Crystal record: ScMnGe (P4/nmm)

ScMnGe was derived from ScMnGe (P-62m) by relaxing it anew from a structure of space group P4/nmm.

The DFT code relaxed the cell in r2SCAN, with the DFT code's soft PAW datasets, plane waves to 500 eV, Gaussian smearing of 0.1 eV. A copy was also relaxed with the hybrid HSE06 and PBEsol.

Computing times, on virtual CPUs of a shared AMD EPYC server
Method | k-points | One run
r2SCAN | 10×10×6 | 88 s on 1 CPU
PBEsol | 10×10×6 | 51 s on 1 CPU
r2SCAN+rVV10 | 10×10×6 | 1.7 min on 4 CPUs
HSE06 | 10×10×6 | 50 s on 16 CPUs
HISS | 10×10×6 | 78 s on 16 CPUs
PBEsol+DMFT (w2dynamics) | 10×10×6 | not given
One run is the wall time to compute the 6-atom cell from scratch, at fixed geometry with those k-points, plus any analysis of its bands, orbitals and charges, which differs between methods. DMFT's k-points and times are for primitive cells, which can have fewer atoms, and one run covers its bands and all the iterations of its loop.

r2SCAN tends to overstate a metal's moments. The formation energy's elemental references include antiferromagnetic fcc Mn. HSE06 tends to make a metal's bands too wide and its moments too large, so a GGA is often nearer to measurement. Bulk ScMnGe (P4/nmm) was computed with parallel spins. At its relaxed geometry under PBEsol, the lower of two antiparallel starts ends within 15 meV per magnetic atom, so the true order is left open. That test may not hold for r2SCAN, which finds much larger moments.

The crystal is tetragonal (P4/nmm). Its primitive cell in extended XYZ format, in Å:
6
Lattice="3.9117 0 0 0 3.9117 0 0 0 7.0011" pbc="T T T"
Sc 1.956 0 2.378
Sc 0 1.956 4.623
Mn 0 0 0
Mn 1.956 1.956 0
Ge 1.956 0 5.199
Ge 0 1.956 1.802

At 0 K, PBEsol finds no imaginary vibration at the zone centre. In r2SCAN another structure, of space group P-62m, lies 9 meV/atom lower.

Property | Method and value
Formation energy (eV/atom) | r2SCAN gives −0.677, HSE06 gives −0.650, PBEsol gives −0.605
Spin moment per atom (μB) | r2SCAN gives 1.25, HSE06 gives 1.29, PBEsol gives 0.71
Volume per atom (Å³) | r2SCAN gives 17.85, HSE06 gives 18.34, PBEsol gives 16.06
Bulk modulus (GPa) | r2SCAN gives 92, PBEsol gives 118

It has no band gap in r2SCAN, and the states at the Fermi level are mainly Sc d and Mn d. It has none in HSE06 or HISS either. Dynamical mean-field theory (PBEsol+DMFT in w2dynamics; U = 6 eV and J = 0.76 eV on Mn d) describes the paramagnet at 600 K. Such results depend on U and J. The paramagnet is a bad metal, in which d electrons of Mn scatter too strongly to form quasiparticles, so it has no mass enhancement. It has unscreened d moments of up to 3.2 μB.

A sample of this composition has been made, with a cell that fits P-62m (quoted by Heying et al., 2015).